Relaxed structures: CuPd6AuSn4

Films of CuPd6AuSn4 with (10-10) faces were cut to different thicknesses. Each has the bulk's composition, and bare surfaces. The in-plane lattice was held at the bulk's, and all atoms relaxed.

The (10-10) surface of CuPd6AuSn4 (P-3m1), 3.9 Å film, relaxed in r2SCAN:
12
Lattice="4.5464 0 0 0 11.3048 0 0 0 15.6108" pbc="T T F"
Sn 0 7.419 6.343
Sn 0 1.85 6.396
Pd 0 10.152 6.748
Pd 0 4.626 6.807
Au 2.273 0 7.805
Pd 2.273 2.902 7.838
Cu 2.273 5.652 7.805
Pd 2.273 8.403 7.773
Pd 0 6.679 8.804
Pd 0 1.153 8.863
Sn 0 9.455 9.215
Sn 0 3.886 9.268

The (10-10) surface of CuPd6AuSn4 (P-3m1), 3.9 Å film, relaxed in PBEsol:
12
Lattice="4.5219 0 0 0 11.2044 0 0 0 15.6108" pbc="T T F"
Sn 0 7.359 6.341
Sn 0 1.817 6.402
Pd 0 10.078 6.741
Pd 0 4.578 6.814
Au 2.261 0 7.805
Pd 2.261 2.866 7.841
Cu 2.261 5.602 7.805
Pd 2.261 8.339 7.77
Pd 0 6.626 8.797
Pd 0 1.127 8.869
Sn 0 9.388 9.209
Sn 0 3.846 9.27

The (10-10) surface of CuPd6AuSn4 (P-3m1), 7.8 Å film, relaxed in r2SCAN:
24
Lattice="4.5464 0 0 0 11.3048 0 0 0 19.5269" pbc="T T F"
Sn 0 2.166 6.326
Sn 0 7.598 6.644
Pd 0 4.894 6.843
Pd 0 10.259 6.805
Au 2.273 0.434 7.164
Pd 2.273 3.253 7.759
Cu 2.273 5.965 7.771
Pd 2.273 8.782 7.897
Pd 0 1.085 8.823
Sn 0 3.846 9.24
Pd 0 6.597 9.161
Sn 0 9.688 9.363
Sn 2.273 1.617 10.164
Sn 2.273 7.459 10.287
Pd 2.273 4.708 10.366
Pd 2.273 10.22 10.704
Pd 0 2.523 11.63
Cu 0 5.34 11.756
Pd 0 8.052 11.768
Au 0 10.87 12.363
Pd 2.273 1.046 12.722
Pd 2.273 6.41 12.684
Sn 2.273 3.707 12.883
Sn 2.273 9.139 13.201

The (10-10) surface of CuPd6AuSn4 (P-3m1), 7.8 Å film, relaxed in PBEsol:
24
Lattice="4.5219 0 0 0 11.2044 0 0 0 19.5269" pbc="T T F"
Sn 0 2.001 6.527
Sn 0 7.502 6.581
Pd 0 10.195 6.789
Pd 0 4.793 6.852
Au 2.261 0.352 7.457
Pd 2.261 3.218 7.789
Cu 2.261 5.886 7.75
Pd 2.261 8.668 7.8
Pd 0 0.952 9.071
Pd 0 6.535 9.12
Sn 0 3.815 9.273
Sn 0 9.447 9.289
Sn 2.261 1.757 10.238
Sn 2.261 7.39 10.253
Pd 2.261 4.67 10.407
Pd 2.261 10.252 10.456
Pd 0 2.536 11.727
Pd 0 7.986 11.738
Cu 0 5.318 11.777
Au 0 10.853 12.07
Pd 2.261 1.01 12.738
Pd 2.261 6.411 12.675
Sn 2.261 3.703 12.946
Sn 2.261 9.204 13

The (10-10) surface of CuPd6AuSn4 (P-3m1), 11.7 Å film, relaxed in r2SCAN:
36
Lattice="4.5464 0 0 0 11.3048 0 0 0 23.4431" pbc="T T F"
Sn 0 7.558 6.339
Sn 0 2.02 6.415
Pd 0 10.266 6.64
Pd 0 4.797 6.798
Au 2.273 0.368 7.325
Cu 2.273 5.891 7.672
Pd 2.273 8.65 7.775
Pd 2.273 3.193 7.983
Pd 0 6.827 8.911
Pd 0 1.14 8.997
Sn 0 9.693 9.124
Sn 0 4.089 9.271
Sn 2.273 7.279 10.179
Sn 2.273 1.681 10.271
Pd 2.273 10.05 10.559
Pd 2.273 4.529 10.686
Pd 0 8.338 11.579
Au 0 0 11.722
Cu 0 5.652 11.722
Pd 0 2.967 11.864
Pd 2.273 6.776 12.757
Pd 2.273 1.255 12.885
Sn 2.273 9.624 13.172
Sn 2.273 4.025 13.264
Sn 0 7.216 14.172
Sn 0 1.612 14.319
Pd 0 10.164 14.446
Pd 0 4.478 14.532
Pd 2.273 8.111 15.46
Pd 2.273 2.655 15.668
Cu 2.273 5.414 15.771
Au 2.273 10.936 16.118
Pd 0 6.507 16.645
Pd 0 1.039 16.803
Sn 0 9.285 17.028
Sn 0 3.747 17.104

The (10-10) surface of CuPd6AuSn4 (P-3m1), 11.7 Å film, relaxed in PBEsol:
36
Lattice="4.5219 0 0 0 11.2044 0 0 0 23.4431" pbc="T T F"
Sn 0 7.509 6.354
Sn 0 1.989 6.475
Pd 0 10.22 6.645
Pd 0 4.767 6.827
Au 2.261 0.308 7.515
Cu 2.261 5.828 7.725
Pd 2.261 8.589 7.77
Pd 2.261 3.157 7.985
Pd 0 6.806 8.925
Pd 0 1.195 9.068
Sn 0 9.637 9.119
Sn 0 4.08 9.289
Sn 2.261 7.24 10.19
Sn 2.261 1.704 10.331
Pd 2.261 10.016 10.522
Pd 2.261 4.513 10.69
Pd 0 8.289 11.593
Au 0 0 11.722
Cu 0 5.602 11.722
Pd 0 2.916 11.85
Pd 2.261 6.691 12.753
Pd 2.261 1.189 12.921
Sn 2.261 9.5 13.112
Sn 2.261 3.964 13.253
Sn 0 7.124 14.154
Sn 0 1.567 14.324
Pd 0 10.01 14.375
Pd 0 4.398 14.518
Pd 2.261 8.047 15.458
Pd 2.261 2.616 15.673
Cu 2.261 5.377 15.718
Au 2.261 10.896 15.928
Pd 0 6.437 16.616
Pd 0 0.985 16.798
Sn 0 9.215 16.968
Sn 0 3.696 17.089
